Relaxed structures: HfSe2

In HfSe2, every Se atom was replaced by S or Te. Each began in the structure of HfSe2, and the atoms and the lattice relaxed within its symmetry.

HfSe2 (P-3m1), relaxed in rev-vdW-DF2 (Quantum ESPRESSO):
{"group": "P-3m1", "cell": {"a": 3.734, "c": 6.194}, "sites": [["Hf", "1a", 0, 0, 0], ["Se", "2d", "1/3", "2/3", 0.2549]]}

HfS2 (P-3m1), held on the lattice of HfSe2, relaxed in LDA (SIESTA):
{"group": "P-3m1", "cell": {"a": 3.68, "c": 5.95}, "sites": [["Hf", "1a", 0, 0, 0], ["S", "2d", "1/3", "2/3", 0.2343]]}
